Relaxed structures: Sn2TeSe4S2

In Sn2TeSe4S2, every Sn atom was replaced by Ge, Hf or Pb. Each began in the structure of Sn2TeSe4S2, and the atoms and the lattice relaxed within its symmetry.

Sn2TeSe4S2 (C2), relaxed in r2SCAN+rVV10 (our DFT code):
{"group": "C2", "cell": {"a": 6.59, "b": 11.45, "c": 6.198, "beta": 90.87}, "sites": [["S", "4c", 0.1745, 0.8281, 0.2353], ["Se", "4c", 0.1576, 0.5, 0.2617], ["Se", "4c", 0.1747, 0.1722, 0.261], ["Sn", "2a", 0, 0.3333, 0], ["Sn", "2a", 0, 0.6695, 0], ["Te", "2a", 0, 0.9966, 0]]}

Ge2TeSe4S2 (C2), relaxed in rVV10 (our DFT code):
{"group": "C2", "cell": {"a": 6.451, "b": 11.277, "c": 6.089, "beta": 92.12}, "sites": [["Ge", "2a", 0, 0.3331, 0], ["Ge", "2a", 0, 0.6725, 0], ["S", "4c", 0.1839, 0.821, 0.2341], ["Se", "4c", 0.1489, 0.4992, 0.2637], ["Se", "4c", 0.1855, 0.1786, 0.2633], ["Te", "2a", 0, 0.9969, 0]]}

Hf2TeSe4S2 (C2), relaxed in rVV10 (our DFT code):
{"group": "C2", "cell": {"a": 6.664, "b": 11.571, "c": 6.068, "beta": 90.34}, "sites": [["Hf", "2a", 0, 0.3334, 0], ["Hf", "2a", 0, 0.6722, 0], ["S", "4c", 0.1788, 0.8239, 0.2341], ["Se", "4c", 0.1513, 0.5007, 0.2658], ["Se", "4c", 0.1721, 0.1713, 0.2671], ["Te", "2a", 0, 0.0027, 0]]}

Pb2TeSe4S2 (C2), unstable to distortion according to a learned potential, relaxed in rVV10 (our DFT code):
{"group": "C2", "cell": {"a": 7.536, "b": 12.549, "c": 5.304, "beta": 95.57}, "sites": [["Pb", "2a", 0, 0.3301, 0], ["Pb", "2a", 0, 0.6701, 0], ["S", "4c", 0.1457, 0.1559, 0.7334], ["Se", "4c", 0.136, 0.4988, 0.6394], ["Se", "4c", 0.1452, 0.8335, 0.6663], ["Te", "2a", 0, 0.0233, 0]]}

Pb2TeSe4S2 (C2), unstable to distortion according to a learned potential, relaxed in LDA (CP2K):
{"group": "C2", "cell": {"a": 7.19, "b": 11.922, "c": 5.078, "beta": 93.98}, "sites": [["Pb", "2a", 0, 0.327, 0], ["Pb", "2a", 0, 0.6695, 0], ["S", "4c", 0.1549, 0.161, 0.7151], ["Se", "4c", 0.1399, 0.4998, 0.6441], ["Se", "4c", 0.1564, 0.8353, 0.6793], ["Te", "2a", 0, 0.0112, 0]]}

Ge2TeSe4S2 (C2), held on the lattice of Sn2TeSe4S2, relaxed in r2SCAN+rVV10 (our DFT code):
{"group": "C2", "cell": {"a": 6.591, "b": 11.451, "c": 6.199, "beta": 90.89}, "sites": [["Ge", "2a", 0, 0.3328, 0], ["Ge", "2a", 0, 0.6726, 0], ["S", "4c", 0.1806, 0.8196, 0.2187], ["Se", "4c", 0.1409, 0.4997, 0.2438], ["Se", "4c", 0.1814, 0.18, 0.2438], ["Te", "2a", 0, 0.996, 0]]}

Ge2TeSe4S2 (C2), held on the lattice of Sn2TeSe4S2, relaxed in rVV10 (our DFT code):
{"group": "C2", "cell": {"a": 6.755, "b": 11.728, "c": 6.046, "beta": 90.96}, "sites": [["Ge", "2a", 0, 0.3329, 0], ["Ge", "2a", 0, 0.6749, 0], ["S", "4c", 0.178, 0.8205, 0.23], ["Se", "4c", 0.1434, 0.4992, 0.2586], ["Se", "4c", 0.1805, 0.1784, 0.258], ["Te", "2a", 0, 0.996, 0]]}
